Computed properties of In7GaP4As4 (Pmm2)

The starting structure is that of In2PAs (P-4m2), with 1/8 of the In replaced by Ga in one ordered arrangement.

How was it computed?
PBE: plane-wave DFT (VASP), gave the structure
PET-MAD-S 1.6: machine-learned potential, relaxed for itself

Computing times, on virtual CPUs of a shared server
Method | k-points | One run
PBE (VASP) | 3×3×4 | 4.8 min on 2 CPUs
PET-MAD-S 1.6 | n/a | under 1 s on 1 CPU
One run is the wall time to compute the 16-atom cell from scratch, at fixed geometry with those k-points, plus any analysis of its bands, orbitals and charges, which differs between methods.

The formation energy's elemental references include orthorhombic P.

Where are the atoms?
The crystal is orthorhombic (Pmm2). Its primitive cell in POSCAR format:
In7GaP4As4
1.0
-8.5006 0 0
0 -8.527 0
0 0 6.0157
P Ga As In
4 1 4 7
Direct
0.7486 0 0.4953
0.7383 0.5 0.514
0.2514 0 0.4953
0.2617 0.5 0.514
0.5 0.5 0.7404
0 0.2507 0.0046
0 0.7493 0.0046
0.5 0.2613 0.9845
0.5 0.7387 0.9845
0 0 0.7412
0.7451 0.2542 0.2591
0 0.5 0.7441
0.7451 0.7458 0.2591
0.5 0 0.7412
0.2549 0.2542 0.2591
0.2549 0.7458 0.2591

In has 2 As at 2.64 to 2.67 and 2 P at 2.58 to 2.62 Å; Ga has 2 As at 2.51 and 2 P at 2.44 Å.

What does the calculation predict?
Formation energy (eV/atom): PBE gives −0.240, PET-MAD-S 1.6 gives −0.379
Volume per atom (Å³): PBE gives 27.25, PET-MAD-S 1.6 gives 26.30
Bulk modulus (GPa): PET-MAD-S 1.6 gives 61

It has no band gap in PBE. The tight-binding model GFN1-xTB has no result, as it failed a test of convergence.

What is known of its stability?
At 0 K, PET-MAD-S 1.6 finds no imaginary vibration in a supercell of 32 atoms.